Relaxed structures: SrCl2

The crystal structure of SrCl2 was changed from Pnnm to P42/mnm or Pbcn. The composition was held, and the atoms and the lattice relaxed within each structure's symmetry.

SrCl2 (Pnnm), relaxed in PBEsol (VASP) (doubtful: two programs disagree under PBEsol):
{"group": "Pnnm", "cell": {"a": 6.528, "b": 6.58, "c": 4.444}, "sites": [["Cl", "4g", 0.1501, 0.7649, 0.5], ["Sr", "2a", 0, 0, 0]]}

SrCl2 (Pnnm), relaxed in r2SCAN+D3(BJ) (our DFT code):
{"group": "Pnnm", "cell": {"a": 6.442, "b": 6.637, "c": 4.465}, "sites": [["Cl", "4g", 0.1389, 0.757, 0.5], ["Sr", "2a", 0, 0, 0]]}
